Relaxed structures: SnSi2CGe2

Biaxial strain was applied to SnSi2CGe2 in the (0001) plane. Positive strain is tensile. Indices refer to the conventional cell of the ordered crystal (P3m1). The atoms and the rest of the lattice relaxed, so that the only stress is the imposed one.

SnSi2CGe2 (P3m1), relaxed in r2SCAN (our DFT code):
{"group": "P3m1", "cell": {"a": 3.8, "c": 9.338}, "sites": [["C", "1a", 0, 0, 0.8944], ["Ge", "1b", "1/3", "2/3", 0.2526], ["Ge", "1c", "2/3", "1/3", 0.5986], ["Si", "1a", 0, 0, 0.6919], ["Si", "1c", "2/3", "1/3", 0.3429], ["Sn", "1b", "1/3", "2/3", 0.9695]]}

SnSi2CGe2 (P3m1), relaxed in r2SCAN+SOC (our DFT code):
{"group": "P3m1", "cell": {"a": 3.8, "c": 9.336}, "sites": [["C", "1a", 0, 0, 0.8945], ["Ge", "1b", "1/3", "2/3", 0.2526], ["Ge", "1c", "2/3", "1/3", 0.5986], ["Si", "1a", 0, 0, 0.6919], ["Si", "1c", "2/3", "1/3", 0.3429], ["Sn", "1b", "1/3", "2/3", 0.9695]]}

SnSi2CGe2 (P3m1), relaxed in LDA (CP2K):
{"group": "P3m1", "cell": {"a": 3.748, "c": 9.217}, "sites": [["C", "1a", 0, 0, 0.8954], ["Ge", "1b", "1/3", "2/3", 0.2514], ["Ge", "1c", "2/3", "1/3", 0.5985], ["Si", "1a", 0, 0, 0.6921], ["Si", "1c", "2/3", "1/3", 0.3424], ["Sn", "1b", "1/3", "2/3", 0.9701]]}

SnSi2CGe2 (P3m1), -2% biaxial strain in the (0001) plane, relaxed in r2SCAN (our DFT code):
{"group": "P3m1", "cell": {"a": 3.724, "c": 9.402}, "sites": [["C", "1a", 0, 0, 0.8941], ["Ge", "1b", "1/3", "2/3", 0.2509], ["Ge", "1c", "2/3", "1/3", 0.5974], ["Si", "1a", 0, 0, 0.6931], ["Si", "1c", "2/3", "1/3", 0.3443], ["Sn", "1b", "1/3", "2/3", 0.9702]]}

SnSi2CGe2 (P3m1), -2% biaxial strain in the (0001) plane, relaxed in PBEsol (our DFT code):
{"group": "P3m1", "cell": {"a": 3.716, "c": 9.399}, "sites": [["C", "1a", 0, 0, 0.8948], ["Ge", "1b", "1/3", "2/3", 0.25], ["Ge", "1c", "2/3", "1/3", 0.5973], ["Si", "1a", 0, 0, 0.6938], ["Si", "1c", "2/3", "1/3", 0.3444], ["Sn", "1b", "1/3", "2/3", 0.9699]]}

SnSi2CGe2 (P3m1), -2% biaxial strain in the (0001) plane, relaxed in r2SCAN+SOC (our DFT code):
{"group": "P3m1", "cell": {"a": 3.724, "c": 9.401}, "sites": [["C", "1a", 0, 0, 0.8941], ["Ge", "1b", "1/3", "2/3", 0.2509], ["Ge", "1c", "2/3", "1/3", 0.5974], ["Si", "1a", 0, 0, 0.6932], ["Si", "1c", "2/3", "1/3", 0.3442], ["Sn", "1b", "1/3", "2/3", 0.9703]]}

SnSi2CGe2 (P3m1), -2% biaxial strain in the (0001) plane, relaxed in LDA (CP2K):
{"group": "P3m1", "cell": {"a": 3.673, "c": 9.284}, "sites": [["C", "1a", 0, 0, 0.8952], ["Ge", "1b", "1/3", "2/3", 0.2496], ["Ge", "1c", "2/3", "1/3", 0.5973], ["Si", "1a", 0, 0, 0.6934], ["Si", "1c", "2/3", "1/3", 0.3438], ["Sn", "1b", "1/3", "2/3", 0.9707]]}

SnSi2CGe2 (P3m1), -1% biaxial strain in the (0001) plane, relaxed in r2SCAN (our DFT code):
{"group": "P3m1", "cell": {"a": 3.762, "c": 9.369}, "sites": [["C", "1a", 0, 0, 0.8943], ["Ge", "1b", "1/3", "2/3", 0.2518], ["Ge", "1c", "2/3", "1/3", 0.598], ["Si", "1a", 0, 0, 0.6925], ["Si", "1c", "2/3", "1/3", 0.3436], ["Sn", "1b", "1/3", "2/3", 0.9698]]}

SnSi2CGe2 (P3m1), -1% biaxial strain in the (0001) plane, relaxed in PBEsol (our DFT code):
{"group": "P3m1", "cell": {"a": 3.754, "c": 9.362}, "sites": [["C", "1a", 0, 0, 0.8951], ["Ge", "1b", "1/3", "2/3", 0.2508], ["Ge", "1c", "2/3", "1/3", 0.5979], ["Si", "1a", 0, 0, 0.6932], ["Si", "1c", "2/3", "1/3", 0.3436], ["Sn", "1b", "1/3", "2/3", 0.9694]]}

SnSi2CGe2 (P3m1), -1% biaxial strain in the (0001) plane, relaxed in r2SCAN+SOC (our DFT code):
{"group": "P3m1", "cell": {"a": 3.762, "c": 9.368}, "sites": [["C", "1a", 0, 0, 0.8943], ["Ge", "1b", "1/3", "2/3", 0.2517], ["Ge", "1c", "2/3", "1/3", 0.598], ["Si", "1a", 0, 0, 0.6925], ["Si", "1c", "2/3", "1/3", 0.3436], ["Sn", "1b", "1/3", "2/3", 0.9699]]}

SnSi2CGe2 (P3m1), -1% biaxial strain in the (0001) plane, relaxed in LDA (CP2K):
{"group": "P3m1", "cell": {"a": 3.71, "c": 9.25}, "sites": [["C", "1a", 0, 0, 0.8953], ["Ge", "1b", "1/3", "2/3", 0.2505], ["Ge", "1c", "2/3", "1/3", 0.5979], ["Si", "1a", 0, 0, 0.6927], ["Si", "1c", "2/3", "1/3", 0.3431], ["Sn", "1b", "1/3", "2/3", 0.9704]]}

SnSi2CGe2 (P3m1), +1% biaxial strain in the (0001) plane, relaxed in r2SCAN (our DFT code):
{"group": "P3m1", "cell": {"a": 3.838, "c": 9.308}, "sites": [["C", "1a", 0, 0, 0.8946], ["Ge", "1b", "1/3", "2/3", 0.2535], ["Ge", "1c", "2/3", "1/3", 0.5992], ["Si", "1a", 0, 0, 0.6913], ["Si", "1c", "2/3", "1/3", 0.3423], ["Sn", "1b", "1/3", "2/3", 0.9692]]}

SnSi2CGe2 (P3m1), +1% biaxial strain in the (0001) plane, relaxed in PBEsol (our DFT code):
{"group": "P3m1", "cell": {"a": 3.83, "c": 9.294}, "sites": [["C", "1a", 0, 0, 0.8955], ["Ge", "1b", "1/3", "2/3", 0.2526], ["Ge", "1c", "2/3", "1/3", 0.5992], ["Si", "1a", 0, 0, 0.692], ["Si", "1c", "2/3", "1/3", 0.3423], ["Sn", "1b", "1/3", "2/3", 0.9685]]}

SnSi2CGe2 (P3m1), +1% biaxial strain in the (0001) plane, relaxed in r2SCAN+SOC (our DFT code):
{"group": "P3m1", "cell": {"a": 3.838, "c": 9.306}, "sites": [["C", "1a", 0, 0, 0.8946], ["Ge", "1b", "1/3", "2/3", 0.2534], ["Ge", "1c", "2/3", "1/3", 0.5992], ["Si", "1a", 0, 0, 0.6914], ["Si", "1c", "2/3", "1/3", 0.3423], ["Sn", "1b", "1/3", "2/3", 0.9692]]}

SnSi2CGe2 (P3m1), +1% biaxial strain in the (0001) plane, relaxed in LDA (CP2K):
{"group": "P3m1", "cell": {"a": 3.785, "c": 9.186}, "sites": [["C", "1a", 0, 0, 0.8955], ["Ge", "1b", "1/3", "2/3", 0.2523], ["Ge", "1c", "2/3", "1/3", 0.5991], ["Si", "1a", 0, 0, 0.6915], ["Si", "1c", "2/3", "1/3", 0.3418], ["Sn", "1b", "1/3", "2/3", 0.9698]]}

SnSi2CGe2 (P3m1), +2% biaxial strain in the (0001) plane, relaxed in r2SCAN (our DFT code):
{"group": "P3m1", "cell": {"a": 3.876, "c": 9.279}, "sites": [["C", "1a", 0, 0, 0.8947], ["Ge", "1b", "1/3", "2/3", 0.2542], ["Ge", "1c", "2/3", "1/3", 0.5997], ["Si", "1a", 0, 0, 0.6908], ["Si", "1c", "2/3", "1/3", 0.3417], ["Sn", "1b", "1/3", "2/3", 0.9688]]}

SnSi2CGe2 (P3m1), +2% biaxial strain in the (0001) plane, relaxed in PBEsol (our DFT code):
{"group": "P3m1", "cell": {"a": 3.868, "c": 9.262}, "sites": [["C", "1a", 0, 0, 0.8956], ["Ge", "1b", "1/3", "2/3", 0.2534], ["Ge", "1c", "2/3", "1/3", 0.5998], ["Si", "1a", 0, 0, 0.6914], ["Si", "1c", "2/3", "1/3", 0.3416], ["Sn", "1b", "1/3", "2/3", 0.9681]]}

SnSi2CGe2 (P3m1), +2% biaxial strain in the (0001) plane, relaxed in r2SCAN+SOC (our DFT code):
{"group": "P3m1", "cell": {"a": 3.876, "c": 9.278}, "sites": [["C", "1a", 0, 0, 0.8947], ["Ge", "1b", "1/3", "2/3", 0.2542], ["Ge", "1c", "2/3", "1/3", 0.5997], ["Si", "1a", 0, 0, 0.6908], ["Si", "1c", "2/3", "1/3", 0.3417], ["Sn", "1b", "1/3", "2/3", 0.9689]]}

SnSi2CGe2 (P3m1), +2% biaxial strain in the (0001) plane, relaxed in LDA (CP2K):
{"group": "P3m1", "cell": {"a": 3.823, "c": 9.156}, "sites": [["C", "1a", 0, 0, 0.8956], ["Ge", "1b", "1/3", "2/3", 0.2531], ["Ge", "1c", "2/3", "1/3", 0.5997], ["Si", "1a", 0, 0, 0.6909], ["Si", "1c", "2/3", "1/3", 0.3412], ["Sn", "1b", "1/3", "2/3", 0.9696]]}

SnSi2CGe2 (P3m1), +2% biaxial strain in the (0001) plane, other dimensions held, relaxed in r2SCAN (our DFT code):
{"group": "P3m1", "cell": {"a": 3.876, "c": 9.338}, "sites": [["C", "1a", 0, 0, 0.8942], ["Ge", "1b", "1/3", "2/3", 0.2541], ["Ge", "1c", "2/3", "1/3", 0.5996], ["Si", "1a", 0, 0, 0.6911], ["Si", "1c", "2/3", "1/3", 0.3421], ["Sn", "1b", "1/3", "2/3", 0.9689]]}

SnSi2CGe2 (P3m1), +2% biaxial strain in the (0001) plane, other dimensions held, relaxed in PBEsol (our DFT code):
{"group": "P3m1", "cell": {"a": 3.868, "c": 9.328}, "sites": [["C", "1a", 0, 0, 0.895], ["Ge", "1b", "1/3", "2/3", 0.2532], ["Ge", "1c", "2/3", "1/3", 0.5997], ["Si", "1a", 0, 0, 0.6918], ["Si", "1c", "2/3", "1/3", 0.3421], ["Sn", "1b", "1/3", "2/3", 0.9682]]}

SnSi2CGe2 (P3m1), +2% biaxial strain in the (0001) plane, other dimensions held, relaxed in r2SCAN+SOC (our DFT code):
{"group": "P3m1", "cell": {"a": 3.876, "c": 9.336}, "sites": [["C", "1a", 0, 0, 0.8942], ["Ge", "1b", "1/3", "2/3", 0.2541], ["Ge", "1c", "2/3", "1/3", 0.5996], ["Si", "1a", 0, 0, 0.6911], ["Si", "1c", "2/3", "1/3", 0.3421], ["Sn", "1b", "1/3", "2/3", 0.9689]]}

SnSi2CGe2 (P3m1), +2% biaxial strain in the (0001) plane, other dimensions held, relaxed in LDA (CP2K):
{"group": "P3m1", "cell": {"a": 3.823, "c": 9.217}, "sites": [["C", "1a", 0, 0, 0.895], ["Ge", "1b", "1/3", "2/3", 0.2529], ["Ge", "1c", "2/3", "1/3", 0.5996], ["Si", "1a", 0, 0, 0.6912], ["Si", "1c", "2/3", "1/3", 0.3416], ["Sn", "1b", "1/3", "2/3", 0.9696]]}
